Crystal record: Rb3FeO3 (C2/m)

The starting structure is Materials Project mp-555287.

VASP relaxed the atoms and the lattice in PBE+U, with PBE PAW potentials (O, Fe_pv, Rb_sv), a 520 eV cutoff, Gaussian smearing of 0.05 eV, U = 5.3 eV on Fe d and 4×4×4 k-points along the computed cell's own vectors. r2SCAN was run once at that geometry, with no U, from the same starting spins. The spins are collinear and spin–orbit coupling is left out, so no moment has an orbital part. An atom's moment is the part within a sphere round it, so the atoms' moments needn't add up to the cell's. In a test, such moments on V to Ni lay typically 0.2 to 0.4 μB from measured ordered moments. In a test, a search of spin orders like the one below ended with antiparallel spins for three in four known antiferromagnets, and with parallel ones for seven in eight ferromagnets.

Computing times, on virtual CPUs of a shared server
Method | k-points | Work | Runs | Total CPU time
PBE+U (VASP) | 4×4×4 | 1 cell of 14 atoms, relaxed | 8 | 3.4 h
r2SCAN (VASP) | 4×4×4 | 1 cell of 14 atoms, fixed geometry | 1 | 31 min
A total includes any relaxation, mostly from another method's geometry, and further runs for band edges, spin states, other properties or references, whose cells and meshes can differ.

The PBE+U formation energy is against the pure elements, each relaxed by the same method but with no U on Fe. It includes the fitted corrections of Wang et al. (2021) that the Materials Project uses: −0.687 eV for each O and −2.256 eV for each Fe. In a test on known compounds, such values lay typically 0.05 eV per atom from measured enthalpies, and over 0.18 in one case of ten. It doesn't show whether the crystal is stable against other compounds.

Net spin moment of the 14-atom cell: PBE+U gives 0.00 μB, r2SCAN gives 0.00 μB
Formation energy: PBE+U gives −1.600 eV/atom
Volume: PBE+U gives 21.26 Å³ per atom

In PBE+U the state given has antiparallel spins that cancel, and a gap at the computed k-points. Its spins started with sizes of 5 μB on Fe. The crystal was first relaxed from a start with parallel spins, and two other patterns of signs were then tried at that geometry. The lower lay 38 meV per atom of Fe below the first state, so it was relaxed in its turn and is the one given. The first had parallel spins, with a net moment of 10.00 μB for this cell. An order that wasn't tried may lie lower. The relaxation kept the symmetry of the atoms and their starting spins. Any distortions of under 0.02 Å were then averaged out.

The crystal is monoclinic (C2/m). Its 14-atom cell in POSCAR format:
Rb3FeO3
1.0
3.7471 -5.8786 0.0201
3.7471 5.8786 0.0201
-1.6362 0 6.7469
O Fe Rb
6 2 6
Direct
0.9 0.9 0.6471
0.1 0.1 0.3529
0.416 0.1525 0.7649
0.584 0.8475 0.2351
0.1525 0.416 0.7649
0.8475 0.584 0.2351
0.8369 0.8369 0.3536
0.1631 0.1631 0.6464
0.2613 0.7387 0.5
0.7387 0.2613 0.5
0.1942 0.8058 0
0.8058 0.1942 0
0.6276 0.6276 0.8468
0.3724 0.3724 0.1532

Spin moments in μB, in the same order of atoms:
PBE+U: −0.01 0.01 −0.17 0.17 −0.17 0.17 4.13 −4.13 0.00 0.00 0.00 0.00 0.00 0.00
r2SCAN: −0.01 0.01 −0.23 0.23 −0.23 0.23 3.89 −3.89 0.00 0.00 0.00 0.00 0.00 0.00